Relaxed structures: Pd5Cu4

One point defect at a time was put into Pd5Cu4: Pd vacancy (next to 6 Cu and 6 Pd); Cu-on-Pd antisite (next to 6 Cu and 6 Pd); O interstitial. The perfect cell has 27 atoms. Its lattice was held, and the atoms relaxed.

Pd5Cu4 (I4/mmm), relaxed in r2SCAN+D3(BJ)-ATM:
{"group": "I4/mmm", "cell": {"a": 8.096, "c": 3.68}, "sites": [["Cu", "8h", 0.168, 0.168, 0.5], ["Pd", "2a", 0, 0, 0], ["Pd", "8i", 0, 0.327, 0]]}

A neutral Pd vacancy (next to 6 Cu and 6 Pd) in Pd5Cu4 (I4/mmm), 27-atom cell, relaxed in r2SCAN:
{"group": "Imm2", "cell": {"a": 8.114, "b": 11.08, "c": 8.114}, "sites": [["Cu", "4c", 0.1613, 0, 0.8184], ["Cu", "4c", 0.1662, 0, 0.1732], ["Cu", "8e", 0.1702, 0.3315, 0.8398], ["Cu", "8e", 0.1733, 0.3274, 0.1635], ["Pd", "2b", 0, 0.5, 0.0321], ["Pd", "2b", 0, 0.5, 0.6984], ["Pd", "4c", 0.1714, 0, 0.5], ["Pd", "4d", 0, 0.1631, 0.9984], ["Pd", "4d", 0, 0.1718, 0.3289], ["Pd", "4d", 0, 0.1765, 0.6665], ["Pd", "8e", 0.1677, 0.3513, 0.4893]]}

A neutral Pd vacancy (next to 6 Cu and 6 Pd) in Pd5Cu4 (I4/mmm), 27-atom cell, relaxed in PBEsol:
{"group": "Imm2", "cell": {"a": 8.037, "b": 11.072, "c": 8.037}, "sites": [["Cu", "4c", 0.1631, 0.5, 0.8211], ["Cu", "4c", 0.1663, 0.5, 0.1715], ["Cu", "8e", 0.1694, 0.1681, 0.8386], ["Cu", "8e", 0.1715, 0.1713, 0.1643], ["Pd", "2a", 0, 0, 0.0279], ["Pd", "2a", 0, 0, 0.6938], ["Pd", "4c", 0.1711, 0.5, 0.5], ["Pd", "4d", 0, 0.3255, 0.6668], ["Pd", "4d", 0, 0.3291, 0.3294], ["Pd", "4d", 0, 0.3363, 0.9986], ["Pd", "8e", 0.1674, 0.1516, 0.491]]}

A neutral Pd vacancy (next to 6 Cu and 6 Pd) in Pd5Cu4 (I4/mmm), 27-atom cell, relaxed in r2SCAN+D3(BJ)-ATM:
{"group": "Imm2", "cell": {"a": 8.096, "b": 11.041, "c": 8.096}, "sites": [["Cu", "4c", 0.1613, 0.5, 0.8177], ["Cu", "4c", 0.1662, 0.5, 0.1736], ["Cu", "8e", 0.1703, 0.1686, 0.8401], ["Cu", "8e", 0.1734, 0.1727, 0.1635], ["Pd", "2a", 0, 0, 0.0332], ["Pd", "2a", 0, 0, 0.6993], ["Pd", "4c", 0.1713, 0.5, 0.4999], ["Pd", "4d", 0, 0.3231, 0.6662], ["Pd", "4d", 0, 0.3281, 0.329], ["Pd", "4d", 0, 0.3372, 0.9983], ["Pd", "8e", 0.1675, 0.148, 0.489]]}

A neutral Cu-on-Pd antisite (next to 6 Cu and 6 Pd) in Pd5Cu4 (I4/mmm), 27-atom cell, relaxed in r2SCAN:
{"group": "Imm2", "cell": {"a": 8.114, "b": 11.08, "c": 8.114}, "sites": [["Cu", "2b", 0, 0.5, 0.3296], ["Cu", "4c", 0.1675, 0, 0.1688], ["Cu", "4c", 0.1679, 0, 0.8274], ["Cu", "8e", 0.1677, 0.3332, 0.1682], ["Cu", "8e", 0.1686, 0.333, 0.8342], ["Pd", "2b", 0, 0.5, 0.0114], ["Pd", "2b", 0, 0.5, 0.6797], ["Pd", "4c", 0.1723, 0, 0.5], ["Pd", "4d", 0, 0.166, 0.9991], ["Pd", "4d", 0, 0.1678, 0.3271], ["Pd", "4d", 0, 0.1698, 0.6708], ["Pd", "8e", 0.1708, 0.339, 0.4959]]}

A neutral Cu-on-Pd antisite (next to 6 Cu and 6 Pd) in Pd5Cu4 (I4/mmm), 27-atom cell, relaxed in PBEsol:
{"group": "Imm2", "cell": {"a": 8.037, "b": 11.072, "c": 8.037}, "sites": [["Cu", "2a", 0, 0, 0.3303], ["Cu", "4c", 0.1672, 0.5, 0.1681], ["Cu", "4c", 0.168, 0.5, 0.8286], ["Cu", "8e", 0.1672, 0.1666, 0.168], ["Cu", "8e", 0.1681, 0.1669, 0.834], ["Pd", "2a", 0, 0, 0.01], ["Pd", "2a", 0, 0, 0.6776], ["Pd", "4c", 0.1717, 0.5, 0.5], ["Pd", "4d", 0, 0.3309, 0.6704], ["Pd", "4d", 0, 0.3323, 0.3277], ["Pd", "4d", 0, 0.3338, 0.9992], ["Pd", "8e", 0.1704, 0.162, 0.4965]]}

A neutral Cu-on-Pd antisite (next to 6 Cu and 6 Pd) in Pd5Cu4 (I4/mmm), 27-atom cell, relaxed in r2SCAN+D3(BJ)-ATM:
{"group": "Imm2", "cell": {"a": 8.096, "b": 11.041, "c": 8.096}, "sites": [["Cu", "2b", 0, 0.5, 0.3294], ["Cu", "4c", 0.1675, 0, 0.1689], ["Cu", "4c", 0.1679, 0, 0.8273], ["Cu", "8e", 0.1677, 0.3332, 0.1682], ["Cu", "8e", 0.1686, 0.333, 0.8342], ["Pd", "2b", 0, 0.5, 0.0113], ["Pd", "2b", 0, 0.5, 0.6797], ["Pd", "4c", 0.1723, 0, 0.5], ["Pd", "4d", 0, 0.166, 0.9991], ["Pd", "4d", 0, 0.1678, 0.3271], ["Pd", "4d", 0, 0.1698, 0.6708], ["Pd", "8e", 0.1709, 0.339, 0.4959]]}

A neutral O interstitial in Pd5Cu4 (I4/mmm), 27-atom cell, relaxed in r2SCAN:
{"group": "I4/mmm", "cell": {"a": 8.114, "c": 11.08}, "sites": [["Cu", "8h", 0.1743, 0.1743, 0], ["Cu", "16m", 0.1727, 0.1727, 0.3381], ["O", "2a", 0, 0, 0], ["Pd", "2b", 0, 0, 0.5], ["Pd", "4e", 0, 0, 0.195], ["Pd", "8j", 0, 0.3288, 0.5], ["Pd", "16n", 0, 0.3266, 0.1684]]}

A neutral O interstitial in Pd5Cu4 (I4/mmm), 27-atom cell, relaxed in PBEsol:
{"group": "I4/mmm", "cell": {"a": 8.037, "c": 11.072}, "sites": [["Cu", "8h", 0.1751, 0.1751, 0], ["Cu", "16m", 0.1714, 0.1714, 0.3373], ["O", "2a", 0, 0, 0], ["Pd", "2b", 0, 0, 0.5], ["Pd", "4e", 0, 0, 0.1915], ["Pd", "8j", 0, 0.3291, 0.5], ["Pd", "16n", 0, 0.3276, 0.168]]}

A neutral O interstitial in Pd5Cu4 (I4/mmm), 27-atom cell, relaxed in r2SCAN+D3(BJ)-ATM:
{"group": "I4/mmm", "cell": {"a": 8.096, "c": 11.041}, "sites": [["Cu", "8h", 0.1743, 0.1743, 0], ["Cu", "16m", 0.1728, 0.1728, 0.3381], ["O", "2a", 0, 0, 0], ["Pd", "2b", 0, 0, 0.5], ["Pd", "4e", 0, 0, 0.1951], ["Pd", "8j", 0, 0.3288, 0.5], ["Pd", "16n", 0, 0.3265, 0.1684]]}
